Relaxed structures: Li2Co3TaO8

In Li2Co3TaO8, every Ta atom was replaced by V, Sb or Bi. Each began in the structure of Li2Co3TaO8, and the atoms and the lattice relaxed within its symmetry.

Li2Co3BiO8 (R-3m), relaxed in PBEsol (VASP):
{"group": "R-3m", "cell": {"a": 5.709, "c": 15.433}, "sites": [["Bi", "3b", 0, 0, 0.5], ["Co", "9e", 0, 0.5, 0], ["Li", "6c", 0, 0, 0.1107], ["O", "6c", 0, 0, 0.2689], ["O", "18h", 0.0224, 0.5112, 0.2679]]}

Li2Co3BiO8 (R-3m), held on the lattice of Li2Co3TaO8, relaxed in PBEsol (VASP):
{"group": "R-3m", "cell": {"a": 5.77, "c": 13.868}, "sites": [["Bi", "3b", 0, 0, 0.5], ["Co", "9e", 0, 0.5, 0], ["Li", "6c", 0, 0, 0.122], ["O", "6c", 0, 0, 0.2638], ["O", "18h", 0.0152, 0.5076, 0.2651]]}
